Crystal record: Ta4WC5 (I4/m)

The starting structure is that of TaC (Fm-3m), with 1/5 of the Ta replaced by W in one ordered arrangement.

Method
Structure relaxed by PBE in the program Quantum ESPRESSO. Relaxed separately: the machine-learned potential PET-OMAD-S.

Computing times, on virtual CPUs of a shared server
Method | k-points | One run
PBE (Quantum ESPRESSO) | 8×8×8 | 1.7 min on 8 CPUs
PET-OMAD-S | n/a | under 1 s on 1 CPU
One run is the wall time to compute the 10-atom cell from scratch, at fixed geometry with those k-points, plus any analysis of its bands, orbitals and charges, which differs between methods.

The density of states is a broadened average over interpolated bands, and can be 20% or more from the value at the Fermi level itself. The formation energy's elemental references include diamond-cubic C. The k-mesh alone can make changes of about 3% in the density of states, so its trend here is hardly resolved.

Properties
Formation energy (eV/atom): PBE gives −0.477, PET-OMAD-S gives −0.508
Volume per atom (Å³): PBE gives 11.05, PET-OMAD-S gives 10.81
Bulk modulus (GPa): PET-OMAD-S gives 318
Density of states at E_F (states/eV per atom): PBE gives 0.35
Highest phonon at Γ (cm⁻¹): PET-OMAD-S gives 666

It has no band gap in PBE, and the states at the Fermi level are mainly Ta d and W d.

Experiment
A sample of this composition has been made, with a cell that fits Fm-3m (Demirskyi et al., 2023).

Stability
At 0 K, PBE in the program GPAW finds no imaginary vibration at the zone centre, though PET-OMAD-S finds it unstable, with imaginary vibration at the zone centre (down to 63i cm⁻¹).

Structure
{"space_group": "I4/m (No. 87)", "abc_angstrom": [7.046, 7.046, 4.453], "angles": [90, 90, 90], "sites": [["C", "2b", 0, 0, 0.5], ["C", "8h", 0.1009, 0.3001, 0], ["Ta", "8h", 0.3973, 0.1996, 0], ["W", "2a", 0, 0, 0]]}